Computed properties of Zn2HgSTe2 (Imm2)

This crystal was derived from Cd2HgSTe2 (Imm2; itself made from CdTe by substitution) by replacing Cd by Zn.

How was it computed?
We optimised the atoms and lattice with plane-wave r2SCAN in our DFT code, keeping the symmetry. We then ran G0W0@HSE06 (VASP) on the result. For comparison we relaxed it with PBEsol (our DFT code).

Computing times, on virtual CPUs of a shared AMD EPYC server
Method | k-points | One run
r2SCAN (our DFT code) | 6×6×6 | 73 s on 1 CPU
PBEsol (our DFT code) | 6×6×6 | 44 s on 1 CPU
revTPSS (VASP) | 6×6×6 | not given
TASK (GPAW) | 6×6×6 | not given
HISS (our DFT code) | 4×4×4 | 60 s on 2 CPUs
HSE06 (VASP) | 4×4×4 | not given
G0W0@HSE06 (VASP) | 3×3×3 | not given
evGW0@r2SCAN (VASP) | 3×3×3 | not given
One run is the wall time to compute the 6-atom cell from scratch, at fixed geometry with those k-points, plus any analysis of its bands, orbitals and charges, which differs between methods. Semilocal runs correct the energies, forces and stresses of HISS (our DFT code) and HSE06 (VASP) for a coarse k-mesh, and a single run's time leaves them out.

The G0W0@HSE06 gap is rough, as its basis and k-mesh aren't fully converged. Spin-orbit coupling is left out of the properties listed below, though the crystal holds Hg and Te. The formation energy's elemental references include the S8 molecule.

Where are the atoms?
data_Zn2HgSTe2
_symmetry_space_group_name_H-M 'Imm2'
_symmetry_Int_Tables_number 44
_cell_length_a 4.242
_cell_length_b 4.301
_cell_length_c 18.096
_cell_angle_alpha 90
_cell_angle_beta 90
_cell_angle_gamma 90
loop_
_atom_site_label
_atom_site_fract_x
_atom_site_fract_y
_atom_site_fract_z
S1 0.5 0 0.4056
Zn1 0 0 0.6714
Zn2 0 0 0.3415
Te1 0 0.5 0.2573
Te2 0.5 0 0.0876
Hg1 0 0 0.9865

What does the calculation predict?
Method | Band gap (eV) | Formation energy (eV/atom) | Volume per atom (Å³) | Bulk modulus (GPa)
r2SCAN | 0.63 | −0.476 | 27.51 | n/a
G0W0@HSE06 | 1.39 | n/a | n/a | n/a
PBEsol | 0.21 | −0.355 | 26.85 | 53

In r2SCAN the gap is direct; the valence edge is mainly Te p; the conduction edge is mainly Zn s and Hg s. The self-consistent evGW0@r2SCAN in the program VASP gives a band gap of 1.26 eV.

What is known of its stability?
At 0 K, r2SCAN finds no imaginary vibration at the zone centre.